Relaxed structures: La4Se3S5

In La4Se3S5, a fraction x of the Se atoms was replaced by Te. Every composition used one cell of 12 atoms with 3 of these sites, and the atoms and the lattice relaxed.

La4Se3S5 (P1), relaxed in r2SCAN (VASP):
12
Lattice="8.3776 -0.0107 0.0032 -0.0053 4.1889 -0.0029 -0.0259 -0.0057 8.3376" pbc="T T T"
S 4.207 0.599 0.917
La 6.527 2.99 1.026
S 1.118 3.083 1.043
La 1.879 0.878 3.096
Se 7.246 0.998 3.131
Se 4.161 2.845 3.239
S 4.181 1.492 5.102
S 1.105 3.198 5.235
La 6.52 3.264 5.288
S 7.226 1.074 7.294
La 1.79 1.186 7.267
Se 4.118 3.428 7.39

La4Se3S5 (P1), relaxed in GAM (VASP):
12
Lattice="8.4624 -0.0209 -0.0712 -0.0103 4.2743 -0.0034 -0.1003 -0.0067 8.5171" pbc="T T T"
S 4.269 0.568 0.842
La 6.599 3.019 0.977
S 1.109 3.112 1.083
Se 7.291 0.983 3.123
La 1.861 0.83 3.156
Se 4.16 2.831 3.297
S 4.188 1.555 5.113
S 1.057 3.307 5.387
La 6.558 3.339 5.353
S 7.232 1.12 7.365
La 1.705 1.252 7.421
Se 4.081 3.564 7.539

La4TeSe2S5 (P1), relaxed in PBEsol (VASP):
12
Lattice="8.3776 -0.0407 0.0116 -0.0203 4.1581 -0.0026 -0.0176 -0.0051 8.2876" pbc="T T T"
S 4.195 0.602 0.912
La 6.464 2.987 0.932
S 1.121 3.067 1.018
La 1.994 0.847 3.074
Te 7.263 0.984 3.124
Se 4.197 2.849 3.231
S 4.161 1.459 5.116
S 1.115 3.169 5.217
La 6.486 3.172 5.345
La 1.762 1.151 7.23
S 7.209 1.025 7.266
Se 4.07 3.363 7.314

La4TeSe2S5 (P1), relaxed in GAM (VASP):
12
Lattice="8.5385 -0.1163 -0.0767 -0.0574 4.3479 -0.0024 -0.1061 -0.005 8.6785" pbc="T T T"
S 4.332 0.524 0.841
La 6.603 3.041 0.889
S 1.075 3.212 1.018
La 2.01 0.618 3.194
Te 7.385 0.955 3.195
Se 4.164 2.759 3.382
S 4.165 1.516 5.219
La 6.554 3.298 5.541
S 1.01 3.434 5.582
S 7.25 1.08 7.495
La 1.661 1.3 7.551
Se 4.042 3.622 7.687

La4Te2SeS5 (P1), relaxed in PBEsol (VASP):
12
Lattice="8.4877 -0.0666 0.028 -0.0333 4.176 0.0041 -0.0015 0.0084 8.3673" pbc="T T T"
S 4.272 0.597 1.028
La 6.536 2.966 0.986
S 1.116 3.089 1.039
La 2.071 0.921 3.112
Te 7.413 0.96 3.158
Se 4.279 2.974 3.281
S 4.221 1.51 5.162
S 1.136 3.182 5.263
La 6.658 3.128 5.376
S 7.265 0.992 7.35
La 1.651 1.113 7.334
Te 4.098 3.274 7.307

La4Te3S5 (P2), relaxed in PBEsol (VASP):
{"group": "P2", "cell": {"a": 4.203, "b": 8.573, "c": 8.427, "beta": 90.04}, "sites": [["La", "1a", 0, 0.2012, 0], ["La", "1b", 0, 0.2288, 0.5], ["La", "2e", 0.4852, 0.7864, 0.7662], ["S", "1a", 0, 0.8628, 0], ["S", "2e", 0.1077, 0.5006, 0.2482], ["S", "2e", 0.4901, 0.1353, 0.753], ["Te", "1b", 0, 0.8667, 0.5], ["Te", "1c", 0.5, 0.489, 0], ["Te", "1d", 0.5, 0.5069, 0.5]]}

La4Te3S5 (P2), relaxed in GAM (VASP):
{"group": "P2", "cell": {"a": 4.354, "b": 8.845, "c": 8.708, "beta": 90.22}, "sites": [["La", "1a", 0, 0.7711, 0], ["La", "1b", 0, 0.8042, 0.5], ["La", "2e", 0.4804, 0.2111, 0.7329], ["S", "1b", 0, 0.136, 0.5], ["S", "2e", 0.1453, 0.4964, 0.2497], ["S", "2e", 0.4835, 0.8684, 0.7433], ["Te", "1a", 0, 0.1306, 0], ["Te", "1c", 0.5, 0.4956, 0], ["Te", "1d", 0.5, 0.5109, 0.5]]}
